Relaxed structures: FePt2Au

Films of FePt2Au with (11-20) faces were cut to different thicknesses. Each has the bulk's composition, and bare surfaces. The in-plane lattice was held at the bulk's, and all atoms relaxed.

FePt2Au (R-3m), spin-polarized, relaxed in PBEsol:
{"group": "R-3m", "cell": {"a": 2.754, "c": 27.071}, "sites": [["Au", "3b", 0, 0, 0.5], ["Fe", "3a", 0, 0, 0], ["Pt", "6c", 0, 0, 0.2571]]}

The (11-20) surface of FePt2Au (R-3m), 4.1 Å film, spin-polarized, relaxed in r2SCAN:
12
Lattice="9.2747 0.0165 0 -0.8398 4.7357 0 0 0 15.7597" pbc="T T F"
Au 4.637 0.008 6.437
Pt 1.933 1.188 6.593
Pt 6.501 3.564 6.593
Fe -0.42 2.368 6.71
Fe 0 0 7.88
Pt 6.905 1.198 7.88
Au 4.217 2.376 7.88
Pt 1.53 3.554 7.88
Fe -0.42 2.368 9.049
Pt 1.933 1.188 9.166
Pt 6.501 3.564 9.166
Au 4.637 0.008 9.323

The (11-20) surface of FePt2Au (R-3m), 4.1 Å film, spin-polarized, relaxed in PBEsol:
12
Lattice="9.1628 0.0104 0 -0.8327 4.6956 0 0 0 15.7597" pbc="T T F"
Au 4.581 0.005 6.446
Pt 1.917 1.163 6.593
Pt 6.414 3.543 6.593
Fe -0.416 2.348 6.726
Fe 0 0 7.88
Pt 6.794 1.193 7.88
Au 4.165 2.353 7.88
Pt 1.536 3.513 7.88
Fe -0.416 2.348 9.034
Pt 1.917 1.163 9.167
Pt 6.414 3.543 9.167
Au 4.581 0.005 9.314

The (11-20) surface of FePt2Au (R-3m), 5.5 Å film, spin-polarized, relaxed in r2SCAN:
16
Lattice="9.2747 0.0165 0 -0.8398 4.7357 0 0 0 17.1396" pbc="T T F"
Au 4.637 0.008 6.471
Pt 1.864 1.208 6.627
Pt 6.571 3.544 6.627
Fe -0.42 2.368 6.714
Au 4.217 2.376 7.734
Pt 6.911 1.168 7.761
Pt 1.524 3.584 7.761
Fe 0 0 7.937
Fe -0.42 2.368 9.203
Au 4.637 0.008 9.405
Pt 1.944 1.216 9.378
Pt 6.491 3.536 9.378
Fe 0 0 10.425
Pt 6.991 1.176 10.513
Pt 1.444 3.576 10.513
Au 4.217 2.376 10.669

The (11-20) surface of FePt2Au (R-3m), 5.5 Å film, spin-polarized, relaxed in PBEsol:
16
Lattice="9.1628 0.0104 0 -0.8327 4.6956 0 0 0 17.1396" pbc="T T F"
Au 4.581 0.005 6.474
Pt 1.873 1.18 6.632
Pt 6.457 3.526 6.632
Fe -0.416 2.348 6.761
Pt 6.805 1.175 7.787
Au 4.165 2.353 7.751
Pt 1.525 3.531 7.787
Fe 0 0 7.912
Fe -0.416 2.348 9.227
Au 4.581 0.005 9.389
Pt 1.941 1.183 9.352
Pt 6.389 3.523 9.352
Fe 0 0 10.378
Pt 6.873 1.178 10.508
Pt 1.457 3.528 10.508
Au 4.165 2.353 10.665

The (11-20) surface of FePt2Au (R-3m), 6.9 Å film, spin-polarized, relaxed in r2SCAN:
20
Lattice="9.2747 0.0165 0 -0.8398 4.7357 0 0 0 18.5195" pbc="T T F"
Au 4.637 0.008 6.413
Pt 1.89 1.182 6.616
Pt 6.545 3.57 6.616
Fe -0.42 2.368 6.719
Au 4.217 2.376 7.724
Pt 6.923 1.213 7.809
Pt 1.512 3.54 7.809
Fe 0 0 7.857
Au 4.637 0.008 9.26
Pt 1.932 1.151 9.26
Fe -0.42 2.368 9.26
Pt 6.503 3.601 9.26
Fe 0 0 10.662
Pt 6.923 1.213 10.711
Pt 1.512 3.54 10.711
Au 4.217 2.376 10.796
Fe -0.42 2.368 11.801
Pt 1.89 1.182 11.903
Pt 6.545 3.57 11.903
Au 4.637 0.008 12.107

The (11-20) surface of FePt2Au (R-3m), 6.9 Å film, spin-polarized, relaxed in PBEsol:
20
Lattice="9.1628 0.0104 0 -0.8327 4.6956 0 0 0 18.5195" pbc="T T F"
Au 4.581 0.005 6.421
Pt 1.892 1.163 6.635
Pt 6.438 3.543 6.635
Fe -0.416 2.348 6.773
Au 4.165 2.353 7.743
Pt 6.813 1.198 7.835
Pt 1.517 3.508 7.835
Fe 0 0 7.882
Au 4.581 0.005 9.26
Pt 1.923 1.147 9.26
Fe -0.416 2.348 9.26
Pt 6.407 3.559 9.26
Fe 0 0 10.637
Pt 6.813 1.198 10.685
Pt 1.517 3.508 10.685
Au 4.165 2.353 10.777
Fe -0.416 2.348 11.747
Pt 1.892 1.163 11.884
Pt 6.438 3.543 11.884
Au 4.581 0.005 12.099

The (11-20) surface of FePt2Au (R-3m), 8.3 Å film, spin-polarized, relaxed in r2SCAN:
24
Lattice="9.2747 0.0165 0 -0.8398 4.7357 0 0 0 19.8993" pbc="T T F"
Au 4.637 0.008 6.394
Pt 1.876 1.203 6.627
Pt 6.558 3.55 6.627
Fe -0.42 2.368 6.713
Au 4.217 2.376 7.694
Pt 6.9 1.184 7.829
Pt 1.535 3.568 7.829
Fe 0 0 7.853
Fe -0.42 2.368 9.156
Au 4.637 0.008 9.263
Pt 1.898 1.149 9.299
Pt 6.537 3.604 9.299
Pt 6.957 1.236 10.601
Au 4.217 2.376 10.637
Pt 1.478 3.516 10.601
Fe 0 0 10.743
Fe -0.42 2.368 12.046
Pt 1.955 1.2 12.07
Pt 6.48 3.552 12.07
Au 4.637 0.008 12.205
Fe 0 0 13.186
Pt 6.978 1.182 13.273
Pt 1.457 3.57 13.273
Au 4.217 2.376 13.505

The (11-20) surface of FePt2Au (R-3m), 8.3 Å film, spin-polarized, relaxed in PBEsol:
24
Lattice="9.1628 0.0104 0 -0.8327 4.6956 0 0 0 19.8993" pbc="T T F"
Au 4.581 0.005 6.416
Pt 1.87 1.174 6.646
Pt 6.46 3.532 6.646
Fe -0.416 2.348 6.775
Au 4.165 2.353 7.722
Pt 6.805 1.179 7.847
Pt 1.525 3.527 7.847
Fe 0 0 7.904
Fe -0.416 2.348 9.207
Au 4.581 0.005 9.26
Pt 1.905 1.145 9.308
Pt 6.425 3.561 9.308
Pt 6.841 1.213 10.592
Au 4.165 2.353 10.639
Pt 1.489 3.493 10.592
Fe 0 0 10.693
Fe -0.416 2.348 11.995
Pt 1.942 1.179 12.053
Pt 6.388 3.527 12.053
Au 4.581 0.005 12.178
Fe 0 0 13.124
Pt 6.877 1.184 13.253
Pt 1.453 3.522 13.253
Au 4.165 2.353 13.483
